Relaxed structures: GeSiO4

In GeSiO4, every Ge atom was replaced by Ti or Sn. Each began in the structure of GeSiO4, and the atoms and the lattice relaxed within its symmetry.

TiSiO4 (started in I-4m2), relaxed in PBE (CP2K) (doubtful: the cell's symmetry or starting geometry may have kept it from a lower structure):
{"group": "F-43m", "cell": {"a": 7.956}, "sites": [["O", "16e", 0.1315, 0.1315, 0.8685], ["Si", "4d", 0.25, 0.25, 0.75], ["Ti", "4a", 0, 0, 0]]}

SnSiO4 (I-4), relaxed in PBE (CP2K):
{"group": "I-4", "cell": {"a": 5.318, "c": 7.765}, "sites": [["O", "8g", 0.1382, 0.2802, 0.1354], ["Si", "2c", 0, 0.5, 0.25], ["Sn", "2a", 0, 0, 0]]}

SnSiO4 (I-4), held on the lattice of GeSiO4, relaxed in r2SCAN (VASP):
{"group": "I-4", "cell": {"a": 4.968, "c": 7.455}, "sites": [["O", "8g", 0.1736, 0.286, 0.1333], ["Si", "2c", 0, 0.5, 0.25], ["Sn", "2a", 0, 0, 0]]}

SnSiO4 (I-4), held on the lattice of GeSiO4, relaxed in PBE (CP2K):
{"group": "I-4", "cell": {"a": 5.02, "c": 7.475}, "sites": [["O", "8g", 0.1757, 0.2863, 0.1341], ["Si", "2c", 0, 0.5, 0.25], ["Sn", "2a", 0, 0, 0]]}
